Relaxed structures from a DFT study of interstitial Co in GeSi (F-43m)

They can include metastable forms and reference structures, such as a clean host or a free molecule. Learned potentials proposed many of the starting structures, and made any amorphous part.

A periodic cell (CoGe64Si64, charge +1, atomic moments summing to 1.9 μB), relaxed in r2SCAN:
129
Lattice="-11.0936 0 11.0936 0 11.0936 11.0936 -11.0936 11.0936 0" pbc="T T T"
Ge -0.023 0.021 0.024
Ge -2.774 2.774 0.006
Ge -5.526 5.523 0.02
Ge -8.322 8.321 0.028
Ge -2.774 0.005 2.774
Ge -5.543 2.775 2.774
Ge -0.004 2.775 2.774
Ge -8.32 5.545 2.776
Ge -2.774 5.544 2.774
Ge -11.093 8.32 2.774
Ge -5.545 8.319 2.775
Ge -8.32 11.093 2.774
Si -4.161 4.163 4.162
Si -6.933 6.933 4.158
Si -9.707 9.706 4.159
Si -12.478 12.479 4.162
Ge -5.524 0.021 5.525
Ge -8.318 2.774 5.546
Ge -2.773 2.775 5.543
Ge -5.548 5.549 5.548
Ge -0.019 5.524 5.527
Ge -13.867 8.32 5.547
Ge -8.32 8.32 5.545
Ge -2.774 8.319 5.545
Ge -11.093 11.092 5.549
Ge -8.32 13.866 5.547
Ge -11.091 5.551 5.55
Ge -5.55 11.091 5.55
Si -6.933 4.159 6.934
Si -9.704 6.936 6.937
Si -4.157 6.932 6.934
Si -12.482 9.706 6.934
Si -6.935 9.704 6.936
Si -15.247 12.485 6.937
Si -9.706 12.481 6.934
Si -12.485 15.248 6.938
Ge -8.32 0.025 8.32
Ge -11.095 2.773 8.323
Ge -5.546 2.773 8.319
Ge -13.866 5.545 8.32
Ge -8.32 5.545 8.321
Ge -2.775 5.544 8.321
Ge -16.615 8.322 8.319
Ge -11.096 8.319 8.321
Ge -5.544 8.32 8.32
Ge -0.025 8.321 8.322
Ge -13.867 11.093 8.321
Ge -8.32 11.095 8.321
Ge -2.772 11.093 8.32
Ge -11.095 13.866 8.321
Ge -5.546 13.866 8.32
Ge -8.321 16.61 8.32
Si -9.707 4.159 9.708
Si -12.483 6.933 9.707
Si -6.935 6.936 9.705
Si -15.252 9.718 9.722
Si -9.704 9.703 9.705
Si -4.158 9.706 9.707
Si -18.014 12.482 9.719
Si -12.479 12.478 9.709
Si -6.933 12.482 9.707
Si -15.257 15.254 9.709
Si -9.721 15.252 9.721
Si -12.481 18.013 9.718
Ge -8.321 2.773 11.095
Ge -11.093 5.55 11.093
Ge -5.549 5.551 11.092
Ge -13.866 8.319 11.097
Ge -8.32 8.319 11.097
Ge -2.773 8.32 11.093
Ge -16.629 11.105 11.105
Ge -11.091 11.091 11.091
Ge -5.548 11.092 11.092
Ge -13.867 13.867 11.089
Ge -8.321 13.866 11.095
Ge -11.105 16.63 11.105
Si -12.478 4.163 12.479
Si -15.25 6.935 12.485
Si -9.707 6.933 12.483
Si -18.012 9.719 12.482
Si -12.478 9.709 12.479
Si -6.933 9.706 12.482
Si -20.797 12.485 12.487
Si -15.245 12.489 12.489
Si -9.708 12.477 12.48
Si -4.163 12.478 12.479
Si -12.489 15.244 12.49
Si -6.938 15.247 12.486
Si -18.025 15.254 12.477
Si -15.254 18.026 12.479
Si -9.719 18.013 12.482
Si -12.487 20.795 12.487
Ge -8.319 5.545 13.866
Ge -11.096 8.319 13.867
Ge -5.547 8.32 13.867
Ge -13.867 11.09 13.867
Ge -8.32 11.093 13.868
Ge -16.646 13.867 13.867
Ge -11.089 13.867 13.868
Ge -13.867 16.646 13.868
Si -12.488 12.488 15.246
Si -6.936 12.485 15.248
Si -20.795 15.247 15.248
Si -15.245 15.244 15.246
Si -15.247 20.795 15.247
Si -12.484 6.934 15.25
Si -15.255 9.709 15.255
Si -9.721 9.718 15.253
Si -18.025 12.477 15.255
Si -9.709 15.255 15.257
Si -18.015 18.014 15.252
Si -12.478 18.026 15.255
Ge -8.319 8.321 16.617
Ge -11.104 11.105 16.631
Ge -13.866 13.867 16.646
Ge -16.629 16.631 16.63
Si -12.481 9.718 18.013
Si -15.254 12.477 18.026
Si -9.719 12.483 18.014
Si -18.013 15.252 18.013
Si -12.477 15.254 18.025
Si -20.823 18.003 18.005
Si -15.252 18.014 18.016
Si -18.004 20.823 18.005
Co -19.411 19.383 19.434
Si -12.487 12.485 20.798
Si -15.247 15.247 20.796
Si -18.004 18.002 20.825
Si -20.823 20.825 20.825

A periodic cell (CoGe64Si64, charge -1), relaxed in r2SCAN:
129
Lattice="-11.0936 0 11.0936 0 11.0936 11.0936 -11.0936 11.0936 0" pbc="T T T"
Ge -2.77 2.771 0.004
Ge -8.316 8.316 0.026
Ge -2.771 0.003 2.772
Ge -5.555 2.776 2.779
Ge -0.004 2.771 2.771
Ge -8.317 5.544 2.774
Ge -2.777 5.554 2.778
Ge -11.096 8.323 2.775
Ge -5.543 8.316 2.772
Ge -8.323 11.095 2.774
Si -4.16 4.159 4.16
Si -6.933 6.934 4.16
Si -9.708 9.708 4.164
Si -12.484 12.484 4.165
Ge -8.316 2.773 5.544
Ge -11.09 5.545 5.544
Ge -5.545 5.548 5.545
Ge -13.859 8.315 5.542
Ge -8.32 8.32 5.548
Ge -2.772 8.316 5.543
Ge -11.096 11.095 5.549
Ge -8.316 13.859 5.542
Ge -2.778 2.776 5.555
Si -6.931 4.162 6.931
Si -9.707 6.933 6.933
Si -4.161 6.934 6.932
Si -12.483 9.707 6.937
Si -6.933 9.707 6.932
Si -15.259 12.468 6.93
Si -9.707 12.481 6.935
Si -12.472 15.254 6.933
Ge -8.319 0.034 8.318
Ge -11.095 2.777 8.324
Ge -5.544 2.773 8.316
Ge -8.319 5.547 8.319
Ge -2.775 5.544 8.317
Ge -11.093 8.32 8.321
Ge -5.548 8.32 8.32
Ge -0.027 8.316 8.316
Ge -13.878 11.088 8.327
Ge -8.321 11.091 8.32
Ge -2.774 11.095 8.324
Ge -11.088 13.874 8.327
Ge -5.541 13.858 8.316
Ge -8.303 16.602 8.306
Si -9.71 4.167 9.71
Si -12.484 6.937 9.708
Si -6.934 6.933 9.707
Si -15.28 9.704 9.705
Si -9.707 9.706 9.707
Si -4.164 9.708 9.708
Si -18.026 12.494 9.714
Si -12.476 12.474 9.699
Si -6.935 12.48 9.707
Si -15.252 15.251 9.703
Si -9.705 15.276 9.705
Si -12.492 18.027 9.711
Ge -8.324 2.776 11.095
Ge -5.545 5.545 11.09
Ge -11.097 5.553 11.098
Ge -13.877 8.328 11.089
Ge -8.321 8.32 11.093
Ge -2.775 8.323 11.096
Ge -16.649 11.097 11.1
Ge -11.094 11.094 11.094
Ge -5.549 11.095 11.097
Ge -13.863 13.862 11.087
Ge -8.327 13.873 11.087
Ge -11.097 16.649 11.098
Si -12.484 4.166 12.484
Si -15.257 6.929 12.469
Si -9.708 6.937 12.485
Si -18.028 9.71 12.492
Si -12.476 9.701 12.476
Si -6.937 9.707 12.483
Si -20.806 12.476 12.475
Si -15.251 12.48 12.48
Si -9.698 12.474 12.476
Si -4.165 12.483 12.485
Si -12.477 15.248 12.478
Si -18.027 15.25 12.475
Si -6.933 15.254 12.472
Si -15.251 18.028 12.476
Si -9.711 18.027 12.492
Si -12.476 20.806 12.476
Ge -11.09 8.328 13.877
Ge -5.543 8.315 13.86
Ge -13.864 11.088 13.864
Ge -8.327 11.088 13.878
Ge -16.642 13.864 13.867
Ge -11.087 13.861 13.864
Ge -19.408 16.635 13.86
Ge -13.863 16.64 13.863
Si -20.794 15.248 15.248
Si -18.02 18.02 15.238
Si -15.248 20.793 15.249
Si -12.468 6.928 15.258
Si -15.252 9.701 15.252
Si -9.705 9.705 15.28
Si -18.03 12.473 15.251
Si -12.48 12.479 15.251
Si -6.93 12.468 15.259
Si -15.252 15.254 15.253
Si -9.703 15.25 15.252
Si -12.475 18.028 15.251
Ge -16.637 11.09 16.637
Ge -11.1 11.098 16.65
Ge -13.867 13.864 16.642
Ge -22.165 16.64 16.647
Ge -16.642 16.639 16.641
Ge -19.4 19.394 16.61
Ge -16.647 22.159 16.647
Si -12.493 9.711 18.028
Si -15.251 12.473 18.03
Si -9.714 12.494 18.026
Si -18.021 15.234 18.022
Si -12.475 15.25 18.028
Si -20.816 18.039 18.039
Si -15.237 18.019 18.019
Si -18.047 20.814 18.046
Co -19.01 18.988 19.016
Ge -13.86 16.635 19.408
Ge -16.609 19.393 19.399
Si -12.475 12.476 20.805
Si -15.248 15.247 20.795
Si -18.038 18.038 20.818
Si -20.769 20.77 20.769
Ge -16.645 16.64 22.166
Ge -22.168 22.168 22.168

A periodic cell (CoGe64Si64, atomic moments summing to 1.1 μB), relaxed in r2SCAN:
129
Lattice="-11.0936 0 11.0936 0 11.0936 11.0936 -11.0936 11.0936 0" pbc="T T T"
Ge -0.009 0.006 0.009
Ge -5.541 5.545 0.008
Ge -8.321 8.321 0.014
Ge -2.775 0.003 2.775
Ge -5.55 2.776 2.773
Ge -8.32 5.55 2.773
Ge -2.773 5.542 2.774
Ge -11.093 8.32 2.776
Ge -5.548 8.322 2.774
Ge -8.321 11.094 2.772
Si -4.161 4.157 4.162
Si -6.932 6.934 4.162
Si -9.709 9.709 4.161
Si -12.48 12.483 4.16
Ge -5.541 0.003 5.542
Ge -8.322 2.774 5.547
Ge -2.772 2.776 5.55
Ge -11.095 5.549 5.546
Ge -5.549 5.544 5.549
Ge -0.003 5.548 5.545
Ge -13.864 8.321 5.547
Ge -8.321 8.322 5.547
Ge -2.775 8.321 5.547
Ge -11.092 11.101 5.549
Ge -5.546 11.093 5.545
Si -6.936 4.158 6.936
Si -9.707 6.934 6.932
Si -4.162 6.934 6.932
Si -12.479 9.709 6.932
Si -6.932 9.706 6.933
Si -15.254 12.482 6.934
Si -9.704 12.484 6.937
Si -12.479 15.255 6.936
Ge -8.32 0.012 8.32
Ge -5.547 2.775 8.322
Ge -13.868 5.549 8.321
Ge -2.773 5.55 8.319
Ge -8.321 5.55 8.32
Ge -16.628 8.318 8.319
Ge -11.094 8.322 8.319
Ge -5.547 8.322 8.321
Ge -0.014 8.322 8.319
Ge -13.87 11.095 8.319
Ge -8.32 11.092 8.32
Ge -2.772 11.095 8.321
Ge -11.096 13.867 8.324
Ge -8.321 16.623 8.322
Si -9.704 4.158 9.704
Si -12.479 6.934 9.707
Si -6.933 6.934 9.708
Si -15.255 9.709 9.711
Si -9.708 9.707 9.707
Si -4.161 9.709 9.708
Si -18.019 12.476 9.714
Si -12.483 12.478 9.709
Si -6.936 12.484 9.703
Si -15.253 15.256 9.707
Si -9.716 15.259 9.716
Si -12.481 18.026 9.711
Ge -8.319 2.775 11.094
Ge -11.093 5.544 11.091
Ge -5.546 5.549 11.095
Ge -13.868 8.321 11.092
Ge -8.32 8.322 11.094
Ge -2.776 8.321 11.093
Ge -16.636 11.094 11.098
Ge -11.096 11.092 11.095
Ge -5.548 11.101 11.091
Ge -13.868 13.869 11.094
Ge -8.324 13.867 11.095
Ge -11.1 16.645 11.099
Si -12.478 4.157 12.479
Si -15.249 6.938 12.485
Si -9.709 6.934 12.478
Si -18.022 9.71 12.479
Si -12.482 9.704 12.48
Si -6.932 9.71 12.478
Si -20.799 12.482 12.481
Si -15.252 12.481 12.482
Si -9.71 12.479 12.482
Si -4.16 12.483 12.48
Si -18.026 15.256 12.481
Si -12.483 15.254 12.482
Si -6.936 15.255 12.48
Si -15.253 18.029 12.479
Si -9.712 18.026 12.481
Si -12.484 20.795 12.485
Ge -8.322 5.549 13.867
Ge -11.095 8.321 13.866
Ge -5.547 8.321 13.863
Ge -13.868 11.092 13.867
Ge -8.32 11.095 13.868
Ge -22.184 13.87 13.87
Ge -16.64 13.869 13.867
Ge -11.095 13.869 13.868
Ge -13.867 16.645 13.867
Si -18.021 18.025 15.25
Si -12.483 6.937 15.25
Si -15.253 9.704 15.253
Si -9.713 9.71 15.252
Si -18.025 12.479 15.252
Si -12.483 12.481 15.251
Si -6.934 12.481 15.254
Si -20.798 15.256 15.256
Si -15.251 15.254 15.251
Si -9.708 15.256 15.253
Si -12.48 18.029 15.253
Si -15.251 20.795 15.251
Ge -8.32 8.321 16.623
Ge -11.1 11.094 16.634
Ge -19.41 13.868 16.64
Ge -13.867 13.869 16.64
Ge -16.635 16.645 16.634
Si -12.481 9.71 18.02
Si -15.252 12.478 18.024
Si -9.715 12.474 18.018
Si -18.018 15.261 18.018
Si -12.481 15.256 18.026
Si -20.805 18.032 18.017
Si -15.251 18.026 18.02
Si -18.019 20.794 18.016
Ge -16.64 13.868 19.41
Ge -11.094 13.867 19.412
Co -19.413 19.372 19.441
Si -12.481 12.482 20.8
Si -15.255 15.255 20.798
Si -18.014 18.026 20.813
Si -20.814 20.799 20.813
Ge -13.869 13.87 22.184

A periodic cell (CoGe27Si27, charge +1, atomic moments summing to 1.8 μB), relaxed in r2SCAN:
55
Lattice="-8.3202 0 8.3202 0 8.3202 8.3202 -8.3202 8.3202 0" pbc="T T T"
Ge -0.031 2.776 2.768
Ge -2.787 5.525 2.765
Ge -5.597 8.18 2.781
Si -4.185 4.154 4.143
Si -9.734 9.707 4.142
Si -7.005 6.902 4.2
Ge -2.789 2.774 5.52
Ge -5.558 5.536 5.541
Ge -0.016 5.546 5.529
Ge -8.357 8.339 5.549
Ge -5.57 11.098 5.535
Si -6.995 4.196 6.917
Si -9.738 6.947 6.93
Si -4.182 6.947 6.906
Si -12.487 9.697 6.891
Si -6.943 9.707 6.918
Si -9.711 12.465 6.904
Ge -5.545 2.817 8.219
Ge -8.357 5.564 8.326
Ge -2.745 5.574 8.258
Ge -11.124 8.323 8.319
Ge -5.558 8.323 8.302
Ge -8.322 11.092 8.294
Ge -2.792 11.087 8.303
Ge -5.568 13.844 8.296
Si -9.73 4.155 9.689
Si -12.492 6.891 9.684
Si -6.945 6.947 9.686
Si -15.306 9.671 9.727
Si -9.69 9.698 9.678
Si -4.177 9.712 9.688
Si -6.95 12.475 9.694
Si -12.471 12.572 9.679
Si -9.714 15.269 9.698
Co -13.2 10.414 10.407
Ge -5.57 5.571 11.086
Ge -8.322 8.316 11.082
Ge -2.792 8.324 11.071
Ge -11.011 11.142 11.055
Ge -5.563 11.088 11.073
Ge -8.346 13.858 11.069
Si -9.712 6.924 12.446
Si -12.524 9.676 12.493
Si -6.948 9.717 12.461
Si -15.272 12.487 12.463
Si -9.72 12.517 12.511
Si -12.495 15.271 12.462
Ge -11.082 8.304 13.84
Ge -5.571 8.319 13.839
Ge -8.338 11.085 13.852
Ge -11.133 13.885 13.867
Si -9.726 9.713 15.237
Si -12.494 12.475 15.239
Si -15.253 15.243 15.227
Ge -8.327 8.307 16.592

A periodic cell (CoGe27Si27, charge -1), relaxed in r2SCAN:
55
Lattice="-8.3202 0 8.3202 0 8.3202 8.3202 -8.3202 8.3202 0" pbc="T T T"
Ge -2.687 2.681 0.025
Ge -8.301 8.246 0.146
Co -6.584 6.569 1.064
Ge -5.586 2.818 2.77
Ge -2.834 5.565 2.768
Ge -8.264 5.659 2.751
Ge -5.655 8.246 2.791
Ge -8.359 11.124 2.846
Ge -2.847 0.035 2.852
Si -4.184 4.171 4.184
Si -9.743 9.73 4.228
Si -6.992 6.978 4.292
Ge -10.974 5.528 5.459
Ge -5.534 11.004 5.493
Ge -8.293 2.737 5.56
Ge -2.811 2.795 5.606
Ge -5.566 5.542 5.591
Ge -13.899 8.272 5.633
Ge -2.76 8.28 5.565
Ge -8.297 13.884 5.627
Ge -8.369 8.36 5.657
Si -6.94 4.143 6.974
Si -9.74 6.926 6.988
Si -4.166 6.929 6.972
Si -12.5 9.695 6.977
Si -6.931 9.739 6.989
Si -9.707 12.49 6.98
Ge -8.33 5.534 8.355
Ge -11.161 8.269 8.376
Ge -5.552 8.319 8.357
Ge -13.889 11.065 8.373
Ge -8.298 11.135 8.382
Ge -11.107 13.859 8.37
Si -12.618 6.829 9.637
Si -6.815 12.586 9.604
Si -9.732 4.17 9.744
Si -6.937 6.927 9.742
Si -9.706 9.679 9.7
Si -4.184 9.736 9.738
Si -12.491 12.463 9.745
Si -15.3 9.737 9.788
Si -9.804 15.293 9.794
Ge -8.327 8.307 11.128
Ge -11.074 11.056 11.094
Ge -13.872 13.853 11.135
Si -12.471 9.616 12.433
Si -9.591 12.46 12.397
Si -9.704 6.89 12.498
Si -6.902 9.685 12.502
Si -15.258 12.49 12.539
Si -12.504 15.246 12.544
Si -12.255 12.282 15.067
Si -9.627 9.614 15.28
Si -15.17 15.158 15.406
Ge -13.62 13.572 16.381

A periodic cell (CoGe64Si64, atomic moments summing to 1.1 μB), relaxed in r2SCAN:
129
Lattice="-11.0936 0 11.0936 0 11.0936 11.0936 -11.0936 11.0936 0" pbc="T T T"
Ge -5.544 5.547 0.001
Ge -11.093 11.089 0.001
Ge -2.774 0.001 2.775
Ge -5.548 2.777 2.78
Ge -0.001 2.775 2.772
Ge -8.319 5.546 2.777
Ge -2.772 5.545 2.773
Ge -11.088 8.325 2.773
Ge -5.545 8.315 2.78
Si -4.165 4.167 4.164
Si -6.936 6.934 4.168
Si -9.706 9.725 4.152
Si -12.483 12.485 4.162
Ge -2.78 2.778 5.548
Ge -0.001 5.547 5.546
Ge -11.089 5.567 5.549
Ge -8.317 8.342 5.536
Ge -2.779 8.314 5.545
Ge -16.639 11.092 5.548
Ge -11.095 11.1 5.547
Ge -5.561 5.534 5.56
Ge -13.867 8.324 5.552
Si -4.168 6.933 6.935
Si -9.716 6.98 6.921
Si -12.488 9.724 6.935
Si -6.929 9.723 6.93
Si -15.27 12.488 6.934
Si -9.707 12.488 6.932
Si -12.485 15.257 6.934
Si -6.976 4.182 6.976
Ge -13.86 5.545 8.32
Ge -2.777 5.548 8.32
Ge -8.316 5.638 8.323
Ge -11.102 8.34 8.323
Ge -5.532 8.344 8.319
Ge -13.876 11.107 8.321
Ge -8.318 11.102 8.32
Ge -16.648 13.869 8.337
Ge -11.095 13.871 8.319
Ge -8.32 16.641 8.321
Ge -11.095 19.408 8.324
Co -8.386 2.536 8.371
Si -9.657 4.181 9.66
Si -12.469 6.929 9.705
Si -6.919 6.986 9.717
Si -15.244 9.697 9.701
Si -9.709 9.723 9.709
Si -4.15 9.726 9.707
Si -18.006 12.437 9.729
Si -12.486 12.491 9.707
Si -6.931 12.488 9.707
Si -15.264 15.271 9.714
Si -9.707 15.256 9.708
Si -12.483 18.025 9.708
Ge -13.865 2.775 11.095
Ge -11.076 5.523 11.075
Ge -5.549 5.57 11.091
Ge -13.858 8.313 11.094
Ge -8.323 8.341 11.104
Ge -2.772 8.326 11.091
Ge -16.62 11.063 11.114
Ge -11.097 11.105 11.097
Ge -5.546 11.1 11.096
Ge -19.402 13.861 11.097
Ge -13.874 13.873 11.094
Ge -8.318 13.871 11.096
Ge -11.095 16.639 11.095
Ge -8.324 19.408 11.095
Si -12.476 4.162 12.476
Si -15.251 6.935 12.481
Si -9.703 6.927 12.468
Si -18.034 9.698 12.489
Si -12.478 9.709 12.479
Si -6.935 9.724 12.489
Si -20.804 12.484 12.47
Si -15.252 12.481 12.483
Si -9.706 12.49 12.484
Si -4.161 12.484 12.483
Si -18.02 15.268 12.466
Si -12.483 15.259 12.483
Si -6.932 15.257 12.484
Si -15.253 18.042 12.482
Si -9.707 18.024 12.483
Si -12.48 20.803 12.482
Ge -8.32 5.544 13.863
Ge -11.092 8.311 13.857
Ge -5.551 8.326 13.87
Ge -19.414 11.106 13.859
Ge -13.865 11.093 13.867
Ge -8.319 11.108 13.877
Ge -16.639 13.874 13.86
Ge -11.092 13.872 13.873
Ge -13.866 16.65 13.867
Si -9.7 9.695 15.243
Si -18.026 12.49 15.248
Si -12.481 6.934 15.251
Si -15.254 9.711 15.254
Si -12.482 12.482 15.252
Si -6.932 12.487 15.272
Si -20.801 15.256 15.251
Si -15.25 15.26 15.251
Si -9.712 15.268 15.264
Si -18.027 18.024 15.251
Si -12.48 18.041 15.253
Si -15.253 20.803 15.255
Ge -16.635 11.106 16.637
Ge -11.115 11.059 16.618
Ge -19.413 13.871 16.638
Ge -13.857 13.873 16.642
Ge -8.335 13.868 16.65
Ge -16.638 16.639 16.639
Ge -19.41 19.409 16.64
Si -12.49 9.698 18.035
Si -9.731 12.431 18.002
Si -15.246 12.491 18.027
Si -18.026 15.257 18.027
Si -12.464 15.267 18.023
Si -20.8 18.027 18.027
Si -15.25 18.023 18.027
Si -18.02 20.796 18.021
Ge -13.857 11.108 19.416
Ge -16.636 13.872 19.414
Ge -11.09 13.858 19.402
Ge -16.637 19.408 19.41
Ge -19.413 22.145 19.414
Si -12.467 12.485 20.805
Si -15.248 15.258 20.8
Si -18.026 18.028 20.801
Si -20.807 20.794 20.805

A periodic cell (CoGe64Si64, atomic moments summing to 1.1 μB), relaxed in r2SCAN:
129
Lattice="-11.0936 0 11.0936 0 11.0936 11.0936 -11.0936 11.0936 0" pbc="T T T"
Ge -2.768 2.771 0.002
Ge -8.318 8.317 0.005
Ge -11.093 11.085 0.007
Ge -2.77 0.004 2.774
Ge -5.544 2.77 2.777
Ge -11.071 8.323 2.773
Ge -5.555 8.317 2.772
Si -6.95 6.924 4.149
Si -9.688 9.754 4.139
Si -4.162 4.168 4.159
Si -12.485 12.489 4.154
Ge -2.776 2.779 5.545
Ge -5.554 5.552 5.543
Ge -8.315 8.329 5.534
Ge -2.775 8.319 5.546
Ge -16.631 11.085 5.546
Ge -11.093 11.127 5.548
Ge -5.553 11.086 5.549
Ge -13.862 8.326 5.564
Co -11.034 8.483 5.612
Si -6.941 4.17 6.93
Si -9.744 6.926 6.897
Si -4.163 6.935 6.932
Si -6.943 9.71 6.94
Si -15.261 12.493 6.929
Si -9.701 12.491 6.938
Si -12.479 15.257 6.933
Si -12.5 9.759 6.958
Ge -5.554 2.782 8.32
Ge -2.773 5.548 8.32
Ge -8.33 5.565 8.311
Ge -16.632 8.317 8.322
Ge -11.108 8.328 8.324
Ge -5.547 8.322 8.32
Ge -19.408 11.084 8.324
Ge -13.883 11.123 8.339
Ge -8.319 11.1 8.322
Ge -2.772 11.093 8.321
Ge -11.091 13.872 8.323
Ge -5.547 13.864 8.316
Ge -11.093 19.413 8.322
Si -9.71 4.168 9.7
Si -12.487 6.924 9.695
Si -6.935 6.94 9.704
Si -15.256 9.712 9.711
Si -9.702 9.709 9.697
Si -4.158 9.71 9.707
Si -18.028 12.483 9.705
Si -12.473 12.493 9.716
Si -6.931 12.484 9.708
Si -15.255 15.258 9.707
Si -9.705 15.259 9.707
Si -12.479 18.028 9.71
Ge -8.319 2.78 11.088
Ge -11.095 5.55 11.089
Ge -5.547 5.551 11.092
Ge -13.867 8.317 11.086
Ge -8.319 8.322 11.093
Ge -16.64 11.098 11.095
Ge -11.09 11.085 11.087
Ge -5.545 11.094 11.095
Ge -13.867 13.874 11.098
Ge -8.324 13.863 11.092
Ge -11.092 16.639 11.095
Ge -5.545 16.634 11.094
Ge -13.864 19.414 11.097
Si -12.48 4.168 12.479
Si -15.256 6.936 12.477
Si -9.706 6.935 12.477
Si -18.026 9.712 12.478
Si -12.479 9.703 12.473
Si -6.932 9.71 12.482
Si -20.805 12.492 12.472
Si -15.251 12.484 12.482
Si -9.708 12.47 12.474
Si -4.158 12.483 12.48
Si -6.931 15.245 12.477
Si -18.025 15.259 12.478
Si -12.477 15.26 12.487
Si -15.25 18.03 12.482
Si -9.699 18.015 12.485
Si -12.481 20.8 12.493
Ge -11.095 2.78 13.864
Ge -8.318 5.548 13.866
Ge -13.869 5.55 13.865
Ge -11.093 8.319 13.865
Ge -19.399 11.121 13.853
Ge -13.872 11.082 13.862
Ge -8.318 11.092 13.868
Ge -11.096 13.849 13.857
Ge -16.634 13.875 13.866
Ge -8.323 16.619 13.864
Ge -13.855 16.658 13.877
Ge -16.635 19.414 13.868
Si -12.484 12.47 15.248
Si -9.698 15.217 15.24
Si -15.239 20.801 15.25
Si -12.481 6.936 15.252
Si -15.261 9.703 15.254
Si -9.706 9.706 15.253
Si -18.018 12.492 15.258
Si -6.926 12.473 15.256
Si -20.799 15.258 15.253
Si -15.243 15.26 15.256
Si -18.022 18.029 15.254
Si -12.438 18.026 15.291
Ge -11.092 5.55 16.64
Ge -11.094 11.09 16.64
Ge -19.409 13.872 16.641
Ge -13.873 13.85 16.638
Ge -8.312 13.853 16.644
Ge -16.633 16.643 16.642
Ge -11.088 16.57 16.639
Ge -19.41 19.413 16.64
Si -12.481 9.706 18.026
Si -15.258 12.472 18.025
Si -9.703 12.47 18.029
Si -12.488 15.219 18.035
Si -18.024 15.26 18.027
Si -20.798 18.03 18.028
Si -15.24 18.017 18.036
Si -18.02 20.796 18.028
Ge -11.088 13.852 19.421
Ge -19.41 16.643 19.415
Ge -13.863 16.619 19.413
Si -12.477 12.473 20.806
Si -15.254 15.245 20.802
Si -18.023 18.028 20.803
Si -20.799 20.796 20.805

A periodic cell (CoGe27Si27, atomic moments summing to 1.1 μB), relaxed in r2SCAN:
55
Lattice="-8.3202 0 8.3202 0 8.3202 8.3202 -8.3202 8.3202 0" pbc="T T T"
Co -8.072 8.217 2.512
Ge -8.32 5.55 2.775
Ge -8.287 11.024 2.756
Si -4.146 4.157 4.151
Si -6.953 6.981 4.175
Si -9.684 9.647 4.152
Ge -8.319 2.782 5.538
Ge -5.538 5.559 5.52
Ge -11.069 11.077 5.523
Ge -11.105 5.546 5.569
Ge -8.327 8.29 5.62
Ge -5.539 11.067 5.56
Si -6.927 4.179 6.91
Si -4.151 6.938 6.923
Si -12.449 9.69 6.91
Si -9.692 12.471 6.924
Si -9.725 6.914 6.98
Si -6.927 9.706 6.962
Ge -5.487 2.813 8.259
Ge -8.313 5.518 8.335
Ge -2.754 5.549 8.305
Ge -11.098 8.313 8.346
Ge -5.542 8.298 8.329
Ge -8.315 11.095 8.336
Ge -2.771 11.064 8.322
Ge -5.538 13.85 8.321
Si -15.16 9.728 9.621
Si -9.69 4.114 9.71
Si -12.472 6.913 9.711
Si -6.93 6.92 9.715
Si -9.702 9.709 9.72
Si -4.169 9.704 9.711
Si -12.454 12.494 9.705
Si -6.931 12.493 9.714
Si -9.725 15.284 9.712
Ge -11.069 5.52 11.085
Ge -13.83 8.318 11.079
Ge -8.314 8.309 11.096
Ge -2.824 8.285 11.108
Ge -11.083 11.102 11.101
Ge -5.55 11.093 11.095
Ge -13.87 13.837 11.096
Si -9.693 6.917 12.477
Si -12.465 9.709 12.486
Si -6.935 9.71 12.481
Si -15.244 12.437 12.479
Si -9.716 12.51 12.495
Si -12.513 15.235 12.506
Ge -11.076 8.309 13.857
Ge -16.623 13.841 13.856
Ge -13.883 16.633 13.877
Si -9.7 9.709 15.244
Si -12.477 12.462 15.264
Si -15.246 15.234 15.255
Ge -8.298 8.314 16.61
